Relaxed structures: YLuTa2O8

Biaxial strain was applied to YLuTa2O8 in the (010) plane. Positive strain is tensile. Indices refer to the conventional cell of the ordered crystal (P2). The atoms and the rest of the lattice relaxed, so that the only stress is the imposed one.

YLuTa2O8 (P2), relaxed in r2SCAN (VASP):
{"group": "P2", "cell": {"a": 5.094, "b": 5.445, "c": 5.281, "beta": 96.3}, "sites": [["Lu", "1a", 0, 0.2318, 0], ["O", "2e", 0.2492, 0.919, 0.8498], ["O", "2e", 0.2494, 0.0841, 0.3447], ["O", "2e", 0.2659, 0.4343, 0.746], ["O", "2e", 0.2687, 0.5634, 0.2446], ["Ta", "1c", 0.5, 0.6958, 0], ["Ta", "1d", 0.5, 0.3041, 0.5], ["Y", "1b", 0, 0.7666, 0.5]]}

YLuTa2O8 (P2), relaxed in PBEsol (VASP):
{"group": "P2", "cell": {"a": 5.081, "b": 5.403, "c": 5.259, "beta": 96.58}, "sites": [["Lu", "1a", 0, 0.2328, 0], ["O", "2e", 0.2484, 0.0808, 0.3449], ["O", "2e", 0.2484, 0.9221, 0.8497], ["O", "2e", 0.2648, 0.437, 0.7441], ["O", "2e", 0.2669, 0.5609, 0.2428], ["Ta", "1c", 0.5, 0.6956, 0], ["Ta", "1d", 0.5, 0.304, 0.5], ["Y", "1b", 0, 0.7658, 0.5]]}

YLuTa2O8 (P2), -2.4% biaxial strain in the (010) plane, relaxed in r2SCAN (VASP):
{"group": "P2", "cell": {"a": 4.972, "b": 5.582, "c": 5.154, "beta": 96.3}, "sites": [["Lu", "1a", 0, 0.2294, 0], ["O", "2e", 0.2488, 0.0874, 0.3441], ["O", "2e", 0.2488, 0.9156, 0.8494], ["O", "2e", 0.2642, 0.4319, 0.7529], ["O", "2e", 0.2678, 0.5657, 0.2519], ["Ta", "1c", 0.5, 0.6934, 0], ["Ta", "1d", 0.5, 0.3064, 0.5], ["Y", "1b", 0, 0.7696, 0.5]]}

YLuTa2O8 (P2), -2.4% biaxial strain in the (010) plane, relaxed in PBEsol (VASP):
{"group": "P2", "cell": {"a": 4.959, "b": 5.538, "c": 5.133, "beta": 96.58}, "sites": [["Lu", "1a", 0, 0.2305, 0], ["O", "2e", 0.2481, 0.0838, 0.3438], ["O", "2e", 0.2484, 0.919, 0.8487], ["O", "2e", 0.2625, 0.4347, 0.7504], ["O", "2e", 0.2656, 0.5631, 0.2494], ["Ta", "1c", 0.5, 0.6936, 0], ["Ta", "1d", 0.5, 0.3061, 0.5], ["Y", "1b", 0, 0.7684, 0.5]]}

YLuTa2O8 (P2), -1.2% biaxial strain in the (010) plane, relaxed in r2SCAN (VASP):
{"group": "P2", "cell": {"a": 5.033, "b": 5.512, "c": 5.218, "beta": 96.3}, "sites": [["Lu", "1a", 0, 0.23, 0], ["O", "2e", 0.249, 0.9172, 0.8493], ["O", "2e", 0.2491, 0.086, 0.3442], ["O", "2e", 0.265, 0.4329, 0.7498], ["O", "2e", 0.2685, 0.565, 0.2486], ["Ta", "1c", 0.5, 0.6946, 0], ["Ta", "1d", 0.5, 0.3053, 0.5], ["Y", "1b", 0, 0.768, 0.5]]}

YLuTa2O8 (P2), -1.2% biaxial strain in the (010) plane, relaxed in PBEsol (VASP):
{"group": "P2", "cell": {"a": 5.02, "b": 5.467, "c": 5.196, "beta": 96.58}, "sites": [["Lu", "1a", 0, 0.2318, 0], ["O", "2e", 0.2482, 0.0823, 0.3439], ["O", "2e", 0.2484, 0.9206, 0.8488], ["O", "2e", 0.2636, 0.4357, 0.7473], ["O", "2e", 0.2663, 0.5622, 0.2461], ["Ta", "1c", 0.5, 0.6947, 0], ["Ta", "1d", 0.5, 0.3049, 0.5], ["Y", "1b", 0, 0.7669, 0.5]]}

YLuTa2O8 (P2), +1.2% biaxial strain in the (010) plane, relaxed in r2SCAN (VASP):
{"group": "P2", "cell": {"a": 5.155, "b": 5.379, "c": 5.345, "beta": 96.3}, "sites": [["Lu", "1a", 0, 0.2329, 0], ["O", "2e", 0.2496, 0.9213, 0.8511], ["O", "2e", 0.2499, 0.0819, 0.3461], ["O", "2e", 0.2668, 0.4366, 0.7415], ["O", "2e", 0.2688, 0.5613, 0.2399], ["Ta", "1c", 0.5, 0.6969, 0], ["Ta", "1d", 0.5, 0.3029, 0.5], ["Y", "1b", 0, 0.7652, 0.5]]}

YLuTa2O8 (P2), +1.2% biaxial strain in the (010) plane, relaxed in PBEsol (VASP):
{"group": "P2", "cell": {"a": 5.142, "b": 5.339, "c": 5.322, "beta": 96.58}, "sites": [["Lu", "1a", 0, 0.2337, 0], ["O", "2e", 0.2487, 0.9242, 0.8512], ["O", "2e", 0.2487, 0.0787, 0.3466], ["O", "2e", 0.266, 0.4393, 0.7401], ["O", "2e", 0.2673, 0.5588, 0.2385], ["Ta", "1c", 0.5, 0.6965, 0], ["Ta", "1d", 0.5, 0.3031, 0.5], ["Y", "1b", 0, 0.7648, 0.5]]}

YLuTa2O8 (P2), +2.4% biaxial strain in the (010) plane, relaxed in r2SCAN (VASP):
{"group": "P2", "cell": {"a": 5.217, "b": 5.31, "c": 5.408, "beta": 96.3}, "sites": [["Lu", "1a", 0, 0.2351, 0], ["O", "2e", 0.2503, 0.9248, 0.853], ["O", "2e", 0.2508, 0.0782, 0.3481], ["O", "2e", 0.2675, 0.4404, 0.7353], ["O", "2e", 0.2682, 0.5573, 0.2332], ["Ta", "1c", 0.5, 0.6986, 0], ["Ta", "1d", 0.5, 0.3011, 0.5], ["Y", "1b", 0, 0.7638, 0.5]]}

YLuTa2O8 (P2), +2.4% biaxial strain in the (010) plane, relaxed in PBEsol (VASP):
{"group": "P2", "cell": {"a": 5.203, "b": 5.274, "c": 5.385, "beta": 96.58}, "sites": [["Lu", "1a", 0, 0.2346, 0], ["O", "2e", 0.2492, 0.9272, 0.8536], ["O", "2e", 0.2494, 0.0757, 0.3491], ["O", "2e", 0.2671, 0.4429, 0.7348], ["O", "2e", 0.2672, 0.5553, 0.2329], ["Ta", "1c", 0.5, 0.6976, 0], ["Ta", "1d", 0.5, 0.302, 0.5], ["Y", "1b", 0, 0.7637, 0.5]]}

YLuTa2O8 (P2), +2.4% biaxial strain in the (010) plane, other dimensions held, relaxed in r2SCAN (VASP):
{"group": "P2", "cell": {"a": 5.217, "b": 5.445, "c": 5.408, "beta": 96.3}, "sites": [["Lu", "1a", 0, 0.2284, 0], ["O", "2e", 0.2479, 0.9133, 0.8553], ["O", "2e", 0.2484, 0.0898, 0.3498], ["O", "2e", 0.2706, 0.4309, 0.7489], ["O", "2e", 0.2745, 0.5675, 0.2483], ["Ta", "1c", 0.5, 0.6925, 0], ["Ta", "1d", 0.5, 0.3075, 0.5], ["Y", "1b", 0, 0.7686, 0.5]]}

YLuTa2O8 (P2), +2.4% biaxial strain in the (010) plane, other dimensions held, relaxed in PBEsol (VASP):
{"group": "P2", "cell": {"a": 5.203, "b": 5.404, "c": 5.385, "beta": 96.58}, "sites": [["Lu", "1a", 0, 0.2289, 0], ["O", "2e", 0.247, 0.9166, 0.8557], ["O", "2e", 0.2472, 0.0863, 0.3507], ["O", "2e", 0.2694, 0.4346, 0.7464], ["O", "2e", 0.2723, 0.5641, 0.2456], ["Ta", "1c", 0.5, 0.6923, 0], ["Ta", "1d", 0.5, 0.3076, 0.5], ["Y", "1b", 0, 0.7677, 0.5]]}
